Relaxed structures: Sc2InGa3N6

Biaxial strain was applied to Sc2InGa3N6 in the (010) plane. Positive strain is tensile. Indices refer to the conventional cell of the ordered crystal (Pm). The atoms and the rest of the lattice relaxed, so that the only stress is the imposed one.

Sc2InGa3N6 (Pm), -1.5% biaxial strain in the (010) plane, relaxed in PBEsol (VASP):
{"group": "Pm", "cell": {"a": 5.284, "b": 3.142, "c": 7.477, "beta": 90.06}, "sites": [["Ga", "1a", 0.6677, 0, 0.669], ["Ga", "1a", 0.9983, 0, 0.9988], ["Ga", "1b", 0.5016, 0.5, 0.9938], ["In", "1a", 0.3346, 0, 0.3329], ["N", "1a", 0.3353, 0, 0.8394], ["N", "1a", 0.6755, 0, 0.1547], ["N", "1a", 0.9905, 0, 0.5056], ["N", "1b", 0.1701, 0.5, 0.1468], ["N", "1b", 0.5119, 0.5, 0.5138], ["N", "1b", 0.8178, 0.5, 0.838], ["Sc", "1b", 0.1643, 0.5, 0.6781], ["Sc", "1b", 0.8324, 0.5, 0.3291]]}

Sc2InGa3N6 (Pm), -0.75% biaxial strain in the (010) plane, relaxed in PBEsol (VASP):
{"group": "Pm", "cell": {"a": 5.325, "b": 3.127, "c": 7.534, "beta": 90.06}, "sites": [["Ga", "1a", 0.6681, 0, 0.669], ["Ga", "1a", 0.9978, 0, 0.9993], ["Ga", "1b", 0.5014, 0.5, 0.9934], ["In", "1a", 0.3346, 0, 0.3325], ["N", "1a", 0.3355, 0, 0.8396], ["N", "1a", 0.6744, 0, 0.1548], ["N", "1a", 0.9916, 0, 0.5052], ["N", "1b", 0.1689, 0.5, 0.1467], ["N", "1b", 0.5126, 0.5, 0.5141], ["N", "1b", 0.818, 0.5, 0.8377], ["Sc", "1b", 0.1649, 0.5, 0.6781], ["Sc", "1b", 0.8322, 0.5, 0.3296]]}

Sc2InGa3N6 (Pm), +0.75% biaxial strain in the (010) plane, relaxed in PBEsol (VASP):
{"group": "Pm", "cell": {"a": 5.405, "b": 3.1, "c": 7.648, "beta": 90.06}, "sites": [["Ga", "1a", 0.6679, 0, 0.6693], ["Ga", "1a", 0.9967, 0, 0.0004], ["Ga", "1b", 0.5011, 0.5, 0.9928], ["In", "1a", 0.3345, 0, 0.3317], ["N", "1a", 0.3366, 0, 0.8395], ["N", "1a", 0.6718, 0, 0.1551], ["N", "1a", 0.9944, 0, 0.5042], ["N", "1b", 0.1659, 0.5, 0.1461], ["N", "1b", 0.5144, 0.5, 0.5147], ["N", "1b", 0.8191, 0.5, 0.8372], ["Sc", "1b", 0.1658, 0.5, 0.6779], ["Sc", "1b", 0.8317, 0.5, 0.331]]}

Sc2InGa3N6 (Pm), +1.5% biaxial strain in the (010) plane, relaxed in PBEsol (VASP):
{"group": "Pm", "cell": {"a": 5.445, "b": 3.088, "c": 7.705, "beta": 90.06}, "sites": [["Ga", "1a", 0.6654, 0, 0.67], ["Ga", "1a", 0.9944, 0, 0.0012], ["Ga", "1b", 0.5007, 0.5, 0.9925], ["In", "1a", 0.3343, 0, 0.3312], ["N", "1a", 0.3406, 0, 0.8382], ["N", "1a", 0.67, 0, 0.1557], ["N", "1a", 0.9963, 0, 0.5036], ["N", "1b", 0.1642, 0.5, 0.1449], ["N", "1b", 0.5157, 0.5, 0.5148], ["N", "1b", 0.8215, 0.5, 0.8378], ["Sc", "1b", 0.1658, 0.5, 0.678], ["Sc", "1b", 0.8311, 0.5, 0.3322]]}

Sc2InGa3N6 (Pm), +1.5% biaxial strain in the (010) plane, other dimensions held, relaxed in PBEsol (VASP):
{"group": "Pm", "cell": {"a": 5.445, "b": 3.113, "c": 7.705, "beta": 90.06}, "sites": [["Ga", "1a", 0.6673, 0, 0.6695], ["Ga", "1a", 0.9966, 0, 0.0012], ["Ga", "1b", 0.5012, 0.5, 0.9924], ["In", "1a", 0.3346, 0, 0.3314], ["N", "1a", 0.3366, 0, 0.8392], ["N", "1a", 0.6717, 0, 0.1555], ["N", "1a", 0.9954, 0, 0.5038], ["N", "1b", 0.1657, 0.5, 0.1458], ["N", "1b", 0.5149, 0.5, 0.5147], ["N", "1b", 0.8188, 0.5, 0.8369], ["Sc", "1b", 0.1658, 0.5, 0.678], ["Sc", "1b", 0.8314, 0.5, 0.3318]]}
